Relaxed structures: Al3PAs2

In Al3PAs2, a fraction x of the As atoms was replaced by Sb. Every composition used one cell of 12 atoms with 4 of these sites, and the atoms and the lattice relaxed.

Al6P2SbAs3 (Cm), relaxed in r2SCAN (VASP):
{"group": "Cm", "cell": {"a": 17.51, "b": 4.025, "c": 8.059, "beta": 103.32}, "sites": [["Al", "2a", 0.0135, 0, 0.9982], ["Al", "2a", 0.1664, 0.5, 0.3416], ["Al", "2a", 0.1668, 0.5, 0.8242], ["Al", "2a", 0.3246, 0, 0.6522], ["Al", "2a", 0.3293, 0, 0.1763], ["Al", "2a", 0.4999, 0.5, 0.5077], ["As", "2a", 0.0844, 0, 0.2997], ["As", "2a", 0.2457, 0.5, 0.125], ["As", "2a", 0.4155, 0, 0.4627], ["P", "2a", 0.0885, 0, 0.7857], ["P", "2a", 0.2476, 0.5, 0.6211], ["Sb", "2a", 0.4177, 0, 0.9555]]}

Al6P2SbAs3 (Cm), relaxed in PBE (VASP):
{"group": "Cm", "cell": {"a": 17.648, "b": 4.058, "c": 8.125, "beta": 103.33}, "sites": [["Al", "2a", 0.0136, 0, 0.9975], ["Al", "2a", 0.1666, 0.5, 0.8236], ["Al", "2a", 0.1666, 0.5, 0.3421], ["Al", "2a", 0.3242, 0, 0.6526], ["Al", "2a", 0.3296, 0, 0.176], ["Al", "2a", 0.5, 0.5, 0.5084], ["As", "2a", 0.0844, 0, 0.2996], ["As", "2a", 0.2457, 0.5, 0.1247], ["As", "2a", 0.4154, 0, 0.4632], ["P", "2a", 0.0886, 0, 0.7856], ["P", "2a", 0.2475, 0.5, 0.6214], ["Sb", "2a", 0.4178, 0, 0.9552]]}

Al3PSbAs (Cm), relaxed in r2SCAN (VASP):
{"group": "Cm", "cell": {"a": 17.763, "b": 4.083, "c": 8.185, "beta": 103.37}, "sites": [["Al", "2a", 0.0043, 0, 0.9918], ["Al", "2a", 0.0082, 0, 0.5133], ["Al", "2a", 0.1592, 0.5, 0.8172], ["Al", "2a", 0.1657, 0.5, 0.3493], ["Al", "2a", 0.3222, 0, 0.6755], ["Al", "2a", 0.3415, 0, 0.1528], ["As", "2a", 0.0837, 0, 0.2934], ["As", "2a", 0.4215, 0, 0.9476], ["P", "2a", 0.0851, 0, 0.7914], ["P", "2a", 0.2445, 0.5, 0.631], ["Sb", "2a", 0.2487, 0.5, 0.1198], ["Sb", "2a", 0.4154, 0, 0.4669]]}

Al3PSbAs (Cm), relaxed in PBE (VASP):
{"group": "Cm", "cell": {"a": 17.894, "b": 4.116, "c": 8.25, "beta": 103.36}, "sites": [["Al", "2a", 0.0045, 0, 0.9912], ["Al", "2a", 0.0081, 0, 0.514], ["Al", "2a", 0.1593, 0.5, 0.8171], ["Al", "2a", 0.1659, 0.5, 0.3498], ["Al", "2a", 0.3218, 0, 0.6751], ["Al", "2a", 0.3415, 0, 0.1529], ["As", "2a", 0.0837, 0, 0.2936], ["As", "2a", 0.4215, 0, 0.9471], ["P", "2a", 0.0853, 0, 0.7913], ["P", "2a", 0.2445, 0.5, 0.6311], ["Sb", "2a", 0.2487, 0.5, 0.1197], ["Sb", "2a", 0.4152, 0, 0.467]]}

Al6P2Sb3As (Cm), relaxed in r2SCAN (VASP):
{"group": "Cm", "cell": {"a": 17.959, "b": 4.14, "c": 8.312, "beta": 103.28}, "sites": [["Al", "2a", 0.1569, 0.5, 0.8493], ["Al", "2a", 0.1791, 0.5, 0.322], ["Al", "2a", 0.3245, 0, 0.6443], ["Al", "2a", 0.3412, 0, 0.182], ["Al", "2a", 0.4968, 0.5, 0.4764], ["Al", "2a", 0.4992, 0.5, 0.0232], ["As", "2a", 0.0797, 0.5, 0.0578], ["P", "2a", 0.2541, 0, 0.3621], ["P", "2a", 0.415, 0.5, 0.2093], ["Sb", "2a", 0.0882, 0.5, 0.5323], ["Sb", "2a", 0.2484, 0, 0.8836], ["Sb", "2a", 0.4169, 0.5, 0.7078]]}

Al6P2Sb3As (Cm), relaxed in PBE (VASP):
{"group": "Cm", "cell": {"a": 18.085, "b": 4.172, "c": 8.373, "beta": 103.28}, "sites": [["Al", "2a", 0.1569, 0.5, 0.8492], ["Al", "2a", 0.1794, 0.5, 0.3224], ["Al", "2a", 0.3246, 0, 0.644], ["Al", "2a", 0.3412, 0, 0.1822], ["Al", "2a", 0.4969, 0.5, 0.4758], ["Al", "2a", 0.4989, 0.5, 0.0235], ["As", "2a", 0.0796, 0.5, 0.0582], ["P", "2a", 0.2542, 0, 0.3622], ["P", "2a", 0.4147, 0.5, 0.2093], ["Sb", "2a", 0.0883, 0.5, 0.5322], ["Sb", "2a", 0.2484, 0, 0.8834], ["Sb", "2a", 0.417, 0.5, 0.7075]]}

Al3PSb2 (Cm), relaxed in r2SCAN (VASP):
{"group": "Cm", "cell": {"a": 18.224, "b": 4.201, "c": 8.428, "beta": 103.3}, "sites": [["Al", "2a", 0.1621, 0.5, 0.8367], ["Al", "2a", 0.1831, 0.5, 0.3345], ["Al", "2a", 0.3272, 0, 0.6445], ["Al", "2a", 0.339, 0, 0.1859], ["Al", "2a", 0.4892, 0.5, 0.0202], ["Al", "2a", 0.4974, 0.5, 0.4758], ["P", "2a", 0.2552, 0, 0.3688], ["P", "2a", 0.4113, 0.5, 0.2144], ["Sb", "2a", 0.0795, 0.5, 0.055], ["Sb", "2a", 0.0877, 0.5, 0.5292], ["Sb", "2a", 0.2518, 0, 0.8819], ["Sb", "2a", 0.4165, 0.5, 0.7031]]}

Al3PSb2 (Cm), relaxed in PBE (VASP):
{"group": "Cm", "cell": {"a": 18.346, "b": 4.232, "c": 8.487, "beta": 103.31}, "sites": [["Al", "2a", 0.162, 0.5, 0.8368], ["Al", "2a", 0.1833, 0.5, 0.3346], ["Al", "2a", 0.3272, 0, 0.6442], ["Al", "2a", 0.3389, 0, 0.186], ["Al", "2a", 0.4891, 0.5, 0.0207], ["Al", "2a", 0.4974, 0.5, 0.4752], ["P", "2a", 0.2553, 0, 0.3688], ["P", "2a", 0.4111, 0.5, 0.2144], ["Sb", "2a", 0.0795, 0.5, 0.0554], ["Sb", "2a", 0.0877, 0.5, 0.5291], ["Sb", "2a", 0.2518, 0, 0.8817], ["Sb", "2a", 0.4166, 0.5, 0.7031]]}
